Relaxed structures: GaAl2As3

In GaAl2As3, every As atom was replaced by N or P. Each began in the structure of GaAl2As3, and the atoms and the lattice relaxed within its symmetry.

GaAl2As3 (Immm), relaxed in r2SCAN (VASP):
{"group": "Immm", "cell": {"a": 3.749, "b": 5.267, "c": 11.253}, "sites": [["Al", "4j", 0, 0.5, 0.1657], ["As", "2c", 0, 0, 0.5], ["As", "4i", 0, 0, 0.1718], ["Ga", "2b", 0, 0.5, 0.5]]}

GaAl2As3 (Immm), relaxed in SG4 (VASP):
{"group": "Immm", "cell": {"a": 3.731, "b": 5.24, "c": 11.156}, "sites": [["Al", "4j", 0, 0.5, 0.1656], ["As", "2c", 0, 0, 0.5], ["As", "4i", 0, 0, 0.1708], ["Ga", "2b", 0, 0.5, 0.5]]}

GaAl2As3 (Immm), relaxed in LDA (Quantum ESPRESSO):
{"group": "Immm", "cell": {"a": 3.714, "b": 5.22, "c": 11.128}, "sites": [["Al", "4j", 0, 0.5, 0.1656], ["As", "2c", 0, 0, 0.5], ["As", "4i", 0, 0, 0.1709], ["Ga", "2b", 0, 0.5, 0.5]]}

GaAl2N3 (Immm), relaxed in SG4 (VASP):
{"group": "Immm", "cell": {"a": 2.9, "b": 4.101, "c": 8.705}, "sites": [["Al", "4j", 0, 0.5, 0.1669], ["Ga", "2b", 0, 0.5, 0.5], ["N", "2c", 0, 0, 0.5], ["N", "4i", 0, 0, 0.1724]]}

GaAl2N3 (Immm), relaxed in LDA (Quantum ESPRESSO):
{"group": "Immm", "cell": {"a": 2.884, "b": 4.077, "c": 8.654}, "sites": [["Al", "4j", 0, 0.5, 0.1668], ["Ga", "2b", 0, 0.5, 0.5], ["N", "2c", 0, 0, 0.5], ["N", "4i", 0, 0, 0.1722]]}

GaAl2P3 (Immm), relaxed in SG4 (VASP):
{"group": "Immm", "cell": {"a": 3.561, "b": 5.026, "c": 10.724}, "sites": [["Al", "4j", 0, 0.5, 0.1655], ["Ga", "2b", 0, 0.5, 0.5], ["P", "2c", 0, 0, 0.5], ["P", "4i", 0, 0, 0.1703]]}

GaAl2P3 (Immm), relaxed in LDA (Quantum ESPRESSO):
{"group": "Immm", "cell": {"a": 3.555, "b": 5.011, "c": 10.695}, "sites": [["Al", "4j", 0, 0.5, 0.1656], ["Ga", "2b", 0, 0.5, 0.5], ["P", "2c", 0, 0, 0.5], ["P", "4i", 0, 0, 0.1703]]}

GaAl2P3 (Immm), held on the lattice of GaAl2As3, relaxed in r2SCAN (VASP):
{"group": "Immm", "cell": {"a": 3.749, "b": 5.267, "c": 11.253}, "sites": [["Al", "4j", 0, 0.5, 0.167], ["Ga", "2b", 0, 0.5, 0.5], ["P", "2c", 0, 0, 0.5], ["P", "4i", 0, 0, 0.174]]}

GaAl2P3 (Immm), held on the lattice of GaAl2As3, relaxed in PBEsol (VASP):
{"group": "Immm", "cell": {"a": 3.746, "b": 5.257, "c": 11.204}, "sites": [["Al", "4j", 0, 0.5, 0.1665], ["Ga", "2b", 0, 0.5, 0.5], ["P", "2c", 0, 0, 0.5], ["P", "4i", 0, 0, 0.1732]]}

GaAl2P3 (Immm), held on the lattice of GaAl2As3, relaxed in SG4 (VASP):
{"group": "Immm", "cell": {"a": 3.731, "b": 5.24, "c": 11.156}, "sites": [["Al", "4j", 0, 0.5, 0.1662], ["Ga", "2b", 0, 0.5, 0.5], ["P", "2c", 0, 0, 0.5], ["P", "4i", 0, 0, 0.1727]]}

GaAl2P3 (Immm), held on the lattice of GaAl2As3, relaxed in LDA (Quantum ESPRESSO):
{"group": "Immm", "cell": {"a": 3.714, "b": 5.22, "c": 11.129}, "sites": [["Al", "4j", 0, 0.5, 0.1664], ["Ga", "2b", 0, 0.5, 0.5], ["P", "2c", 0, 0, 0.5], ["P", "4i", 0, 0, 0.1727]]}
